HfVC (Pmn21)

This crystal was derived from HfTiC (Pmn21; itself made from Ti2N by substitution) by replacing Ti by V.

The geometry is from r2SCAN (500 eV cutoff) under symmetry constraints. Values from the hybrid HSE06 follow a separate relaxation.

Computing times, on virtual CPUs of a shared Intel Xeon server
Method | k-points | One run
r2SCAN | 11×7×7 | 2.1 min on 1 CPU
r2SCAN+SOC | 11×7×7 | 2.7 min on 2 CPUs
HSE06 | 9×6×6 | 2.3 min on 4 CPUs
HSE03 | 9×6×6 | 2.2 min on 4 CPUs
One run is the wall time to compute the 6-atom cell from scratch, at fixed geometry with those k-points, plus any analysis of its bands, orbitals and charges, which differs between methods.

The formation energy's elemental references include diamond-cubic C. The plasma energy is the unscreened one, from the bands' slopes on the Fermi surface, which was sampled on a fine grid of its own, and not on the k-mesh. It is not the plasmon's energy, which is shifted by transitions between bands. Among metals that have been measured, Drude fits to optical data mostly come within 10% of such values for simple and noble metals. They are up to about 40% lower for transition metals and their compounds, and lower still for strongly correlated ones. The mean over directions is a root mean square. Spin-orbit coupling can matter with Hf: in tests on metals with 5d elements, it lowered the plasma energy by 5% typically and 17% at most. The resistivity is only the part that phonons cause in a perfect, ordered crystal, by the Boltzmann equation with harmonic phonons and no thermal expansion. In tests, half of 74 compounds measured 1.1 to 2 times r2SCAN's value, or 1.2 to 2.1 times PBEsol's, in part from their defects. A quarter measured more, carbides often several times as much, and a few about a third less than was computed. Spin-orbit coupling is left out, and can matter with Hf: in tests with Ta, W, Re, Ir and Pt, leaving it out put the resistivity 4 to 36% low. With a mean free path under about 3 nm a real metal's resistivity begins to saturate. That is left out, and may be why PBEsol puts titanium's and vanadium's about 25% high. Vanadium's is 60% high in r2SCAN, which makes its coupling too strong. The mean over directions is the inverse of the mean conductivity, and is near a polycrystal's value. HSE06 tends to make a metal's bands too wide and its moments too large, so a GGA is often nearer to measurement.

Formation energy (eV/atom): r2SCAN gives −0.575, HSE06 gives −0.560
Volume per atom (Å³): r2SCAN gives 13.45, HSE06 gives 13.33
Resistivity from phonons at 300 K (mean over directions), in μΩ cm: r2SCAN gives 59.9
Drude plasma energy (mean over directions), in eV: r2SCAN gives 3.72

It has no band gap in r2SCAN, and the states at the Fermi level are mainly V d and Hf d. It has none in HSE06 or HSE03 either.

At 0 K, r2SCAN finds no imaginary vibration in a supercell of 96 atoms.

{"space_group": "Pmn21 (No. 31)", "abc_angstrom": [3.116, 5.191, 4.988], "angles": [90, 90, 90], "sites": [["C", "2a", 0, 0.709, 0.0115], ["V", "2a", 0, 0.4103, 0.7351], ["Hf", "2a", 0, 0.0863, 0.2534]]}